Relaxed structures: In3GaN4

The crystal structure of In3GaN4 was changed from P2/m to P63mc or P3m1. The composition was held, and the atoms and the lattice relaxed within each structure's symmetry.

In3GaN4 (P2/m), unstable to distortion according to a learned potential, relaxed in PBEsol (VASP):
{"group": "P2/m", "cell": {"a": 5.59, "b": 3.221, "c": 10.694, "beta": 100.07}, "sites": [["Ga", "2m", 0.1212, 0, 0.3764], ["In", "2m", 0.3748, 0, 0.1293], ["In", "2n", 0.1225, 0.5, 0.8713], ["In", "2n", 0.3713, 0.5, 0.6197], ["N", "1a", 0, 0, 0], ["N", "1e", 0.5, 0.5, 0], ["N", "1f", 0, 0.5, 0.5], ["N", "1g", 0.5, 0, 0.5], ["N", "2m", 0.2349, 0, 0.7434], ["N", "2n", 0.2422, 0.5, 0.2628]]}
